Relaxed structures: BaZrO3

In BaZrO3, one Zr atom in 8 was replaced by Ti, Nb or La. All runs used one cell of 40 atoms, in which the atoms and the lattice relaxed.

BaZrO3 (Pm-3m), relaxed in vdW-DF3-opt2 (Quantum ESPRESSO):
{"group": "Pm-3m", "cell": {"a": 4.206}, "sites": [["Ba", "1b", 0.5, 0.5, 0.5], ["O", "3d", 0, 0, 0.5], ["Zr", "1a", 0, 0, 0]]}

Ti substituting for Zr in BaZrO3 (Pm-3m), 1 in 8, relaxed in r2SCAN (VASP):
{"group": "Pm-3m", "cell": {"a": 8.363}, "sites": [["Ba", "8g", 0.2473, 0.2473, 0.2473], ["O", "6e", 0, 0, 0.2415], ["O", "6f", 0.2493, 0.5, 0.5], ["O", "12h", 0, 0.249, 0.5], ["Ti", "1a", 0, 0, 0], ["Zr", "1b", 0.5, 0.5, 0.5], ["Zr", "3c", 0, 0.5, 0.5], ["Zr", "3d", 0, 0, 0.5]]}

Ti substituting for Zr in BaZrO3 (Pm-3m), 1 in 8, relaxed in PBEsol (VASP):
{"group": "Pm-3m", "cell": {"a": 8.314}, "sites": [["Ba", "8g", 0.2472, 0.2472, 0.2472], ["O", "6e", 0, 0, 0.2415], ["O", "6f", 0.2494, 0.5, 0.5], ["O", "12h", 0, 0.2491, 0.5], ["Ti", "1a", 0, 0, 0], ["Zr", "1b", 0.5, 0.5, 0.5], ["Zr", "3c", 0, 0.5, 0.5], ["Zr", "3d", 0, 0, 0.5]]}

Ti substituting for Zr in BaZrO3 (Pm-3m), 1 in 8, relaxed in vdW-DF3-opt2 (Quantum ESPRESSO):
{"group": "Pm-3m", "cell": {"a": 8.363}, "sites": [["Ba", "8g", 0.2474, 0.2474, 0.2474], ["O", "6e", 0, 0, 0.2416], ["O", "6f", 0.2494, 0.5, 0.5], ["O", "12h", 0, 0.2491, 0.5], ["Ti", "1a", 0, 0, 0], ["Zr", "1b", 0.5, 0.5, 0.5], ["Zr", "3c", 0, 0.5, 0.5], ["Zr", "3d", 0, 0, 0.5]]}

Nb substituting for Zr in BaZrO3 (Pm-3m), 1 in 8, spin-polarized, relaxed in r2SCAN (VASP):
{"group": "Pm-3m", "cell": {"a": 8.387}, "sites": [["Ba", "8g", 0.2495, 0.2495, 0.2495], ["Nb", "1a", 0, 0, 0], ["O", "6e", 0, 0, 0.2438], ["O", "6f", 0.2499, 0.5, 0.5], ["O", "12h", 0, 0.2495, 0.5], ["Zr", "1b", 0.5, 0.5, 0.5], ["Zr", "3c", 0, 0.5, 0.5], ["Zr", "3d", 0, 0, 0.5]]}

Nb substituting for Zr in BaZrO3 (Pm-3m), 1 in 8, spin-polarized, relaxed in PBEsol (VASP):
{"group": "Pm-3m", "cell": {"a": 8.337}, "sites": [["Ba", "8g", 0.2496, 0.2496, 0.2496], ["Nb", "1a", 0, 0, 0], ["O", "6e", 0, 0, 0.2436], ["O", "6f", 0.2499, 0.5, 0.5], ["O", "12h", 0, 0.2494, 0.5], ["Zr", "1b", 0.5, 0.5, 0.5], ["Zr", "3c", 0, 0.5, 0.5], ["Zr", "3d", 0, 0, 0.5]]}

La substituting for Zr in BaZrO3 (Pm-3m), 1 in 8, spin-polarized, relaxed in r2SCAN (VASP):
40
Lattice="8.4899 -0.0123 0.012 -0.0123 8.4893 0.0122 0.012 0.0122 8.4884" pbc="T T T"
O 4.375 1.864 1.816
O 1.843 8.359 1.833
O 6.145 4.253 2.034
La 2.12 2.124 2.089
Zr 6.365 2.118 2.096
O 8.467 6.137 2.06
Zr 2.114 6.369 2.095
Zr 6.359 6.363 2.101
O 4.251 6.588 2.142
O 6.572 8.472 2.168
O 8.355 2.373 2.371
O 2.386 4.379 2.357
O 6.141 2.165 4.231
O 6.411 6.312 4.23
O 2.054 6.594 4.23
Ba 8.47 8.475 4.241
O 2.382 1.85 4.343
Ba 4.286 4.277 4.282
Ba 8.458 4.306 4.265
Ba 4.302 8.448 4.253
O 8.48 2.06 6.121
O 2.082 4.267 6.108
Zr 2.127 2.131 6.333
Zr 6.371 2.124 6.34
O 4.249 6.325 6.288
Zr 2.12 6.375 6.339
Zr 6.365 6.369 6.345
O 6.31 8.484 6.298
O 6.419 4.254 6.392
O 8.48 6.413 6.402
O 4.261 2.189 6.555
O 2.158 8.483 6.57
O 1.865 2.407 8.322
O 6.6 2.084 8.446
Ba 4.261 4.265 8.45
Ba 8.427 4.289 8.438
O 2.186 6.155 8.448
Ba 4.272 8.431 8.425
Ba 8.445 8.463 8.407
O 6.319 6.426 8.46
